Computed properties of K4CdN2 (R-3m)

This crystal was modelled from Li4ZnN2 (R-3m) by replacing Zn by Cd, then replacing Li by K.

We optimised the atoms and lattice with plane-wave r2SCAN in our DFT code, keeping the symmetry. We then ran the hybrid HSE06 (VASP) on the result. For comparison we relaxed it with PBEsol (VASP) and the machine-learned potential PET-OMAD-S.

Computing times, on virtual CPUs of a shared Intel Xeon server
Method | k-points | One run
r2SCAN (our DFT code) | 6×6×6 | 2.1 min on 1 CPU
r2SCAN (VASP) | 6×6×6 | not given
PBEsol (VASP) | 6×6×6 | not given
rMS-RPBEl (VASP) | 6×6×6 | not given
DD-r2SCANH (our DFT code) | 4×4×4 | 2.9 min on 2 CPUs
HSE06 (VASP) | 6×6×6 | not given
PET-OMAD-S | n/a | under 1 s on 1 CPU
One run is the wall time to compute the 7-atom cell from scratch, at fixed geometry with those k-points, plus any analysis of its bands, orbitals and charges, which differs between methods. HSE06 (VASP) takes its exact exchange from every second k-point along each axis. One run of DD-r2SCANH (our DFT code) leaves out the run for its permittivity.

The cell's proportions changed by 27% as it relaxed.

The crystal is trigonal (R-3m). Its primitive cell in POSCAR format:
K4CdN2
1.0
5.1325 0 0
-2.5662 -4.4448 0
0 2.9632 -7.638
K N Cd
4 2 1
Direct
0.793 0.586 0.379
0.207 0.414 0.621
0.5974 0.1948 0.7921
0.4026 0.8052 0.2079
0.9105 0.821 0.7315
0.0895 0.179 0.2685
0 0 0

Property | r2SCAN | HSE06 | PBEsol | PET-OMAD-S
Band gap (eV) | 0.61 | 1.12 | 0.34 | n/a
Formation energy (eV/atom) | 0.214 | n/a | 0.244 | 0.231
Volume per atom (Å³) | 24.89 | n/a | 24.63 | 24.56
Bulk modulus (GPa) | n/a | n/a | n/a | 24
Harmonic-mean electron mass (m_e) | 0.343 | n/a | 0.314 | n/a

In r2SCAN the gap is indirect; the valence edge is mainly N p. The hybrid DD-r2SCANH in our DFT code disagrees on the band gap, giving 1.71 eV. LDA in our DFT code has no result, as its electronic state failed the program's own checks.

At 0 K, PET-OMAD-S finds no imaginary vibration in a supercell of 56 atoms. In r2SCAN it is unstable against its elements.